Relaxed structures: AgC2N3

In AgC2N3, one Ag atom in 8 was replaced by Mg, Zn or Pb. All runs used one cell of 48 atoms, in which the atoms and the lattice relaxed.

AgC2N3 (Pnma), relaxed in r2SCAN:
{"group": "Pnma", "cell": {"a": 16.053, "b": 3.538, "c": 6.207}, "sites": [["Ag", "4c", 0.0818, 0.75, 0.11], ["C", "4c", 0.0892, 0.25, 0.6157], ["C", "4c", 0.2246, 0.25, 0.4934], ["N", "4c", 0.0326, 0.25, 0.7337], ["N", "4c", 0.145, 0.25, 0.4678], ["N", "4c", 0.2027, 0.75, 0.9885]]}

AgC2N3 (Pnma), relaxed in r2SCAN+rVV10:
{"group": "Pnma", "cell": {"a": 16.02, "b": 3.396, "c": 6.056}, "sites": [["Ag", "4c", 0.0814, 0.75, 0.1032], ["C", "4c", 0.0892, 0.25, 0.6097], ["C", "4c", 0.2247, 0.25, 0.4816], ["N", "4c", 0.0325, 0.25, 0.7309], ["N", "4c", 0.1448, 0.25, 0.4572], ["N", "4c", 0.2025, 0.75, 0.9733]]}

Mg substituting for Ag in AgC2N3 (Pnma), 1 in 8, spin-polarized, relaxed in r2SCAN:
48
Lattice="0 7.8404 0 -0.0636 -3.9202 -6.0509 -15.7684 0 -0.1197" pbc="T T T"
N -12.737 -2.94 -6.087
C -11.57 0.98 -6.136
C -4.446 -0.943 -5.976
C -4.446 2.903 -5.976
N -3.282 -1.028 -5.935
N -3.282 2.988 -5.935
N -5.73 -0.864 -5.845
N -5.73 2.824 -5.845
Ag -14.855 0.98 -5.705
C -9.36 -2.94 -5.612
C -9.404 0.98 -5.362
N -8.417 -2.94 -4.928
N -0.424 -2.94 -4.701
N -8.51 0.98 -4.61
C -1.359 4.9 -3.996
N -0.38 0.98 -3.855
Ag -6.626 4.9 -3.876
Ag -6.66 0.98 -3.659
N -11.083 -1.209 -3.412
N -11.083 3.17 -3.412
N -13.538 -1.191 -3.339
C -12.245 -1.194 -3.319
N -13.538 3.151 -3.339
C -12.245 3.154 -3.319
C -1.378 0.98 -3.244
C -3.529 4.9 -3.198
N -4.691 4.9 -3.107
N -2.247 4.9 -3.085
N -4.774 0.98 -2.786
C -3.609 0.98 -2.689
Ag -9.156 -1.259 -2.604
Ag -9.156 3.219 -2.604
N -2.355 0.98 -2.411
C -14.247 -0.857 -2.335
C -14.247 2.817 -2.335
N -14.986 -0.597 -1.452
N -14.986 2.557 -1.452
N -7.409 3.093 -1.509
N -7.409 6.707 -1.509
C -6.527 3.073 -0.745
C -6.527 6.728 -0.745
Ag -1.248 3.532 -0.56
Ag -1.248 6.268 -0.56
N -10.259 0.98 -0.411
N -10.225 4.9 -0.243
Mg -14.686 0.98 -0.142
C -11.509 0.98 -0.141
N -12.674 4.9 -0.099

Mg substituting for Ag in AgC2N3 (Pnma), 1 in 8, spin-polarized, relaxed in r2SCAN+rVV10 (doubtful: it relaxed to a cell whose proportions differ from the given one's by over 8%):
48
Lattice="0 7.2401 0 -0.0042 -3.62 -5.847 -15.8932 0 0.0405" pbc="T T T"
Mg -14.681 -2.715 -5.698
N -3.274 -0.97 -5.551
C -4.436 -0.888 -5.637
C -4.436 2.698 -5.637
N -3.274 2.78 -5.551
N -5.722 -0.808 -5.529
N -5.722 2.618 -5.529
Ag -14.948 0.905 -5.436
C -9.319 -2.715 -5.336
C -9.436 0.905 -5.148
N -8.405 -2.715 -4.614
N -0.387 -2.715 -4.538
N -8.522 0.905 -4.419
C -1.326 4.525 -3.837
N -0.376 0.905 -3.747
Ag -6.636 0.905 -3.476
Ag -6.604 4.525 -3.541
N -11.206 -1.012 -3.261
N -11.206 2.822 -3.261
N -13.667 -1.112 -3.237
C -12.369 -1.05 -3.198
N -13.667 2.922 -3.237
C -12.369 2.86 -3.198
C -1.357 0.905 -3.112
C -3.491 4.525 -2.972
N -2.204 4.525 -2.919
N -4.644 4.525 -2.791
N -4.736 0.905 -2.569
C -3.57 0.905 -2.498
Ag -9.281 -1.074 -2.417
Ag -9.281 2.884 -2.417
C -14.347 -0.81 -2.192
N -2.305 0.905 -2.238
C -14.347 2.62 -2.192
N -7.471 2.802 -1.387
N -7.471 6.248 -1.387
N -15.041 -0.6 -1.261
N -15.041 2.41 -1.261
C -6.581 2.801 -0.629
Ag -1.318 3.156 -0.565
Ag -1.318 5.894 -0.565
C -6.581 6.249 -0.629
N -10.25 0.905 -0.375
N -10.339 4.525 -0.212
C -11.504 0.905 -0.112
N -12.666 0.905 -0.007
N -12.787 4.525 -0.011
C -11.619 4.525 -0.024
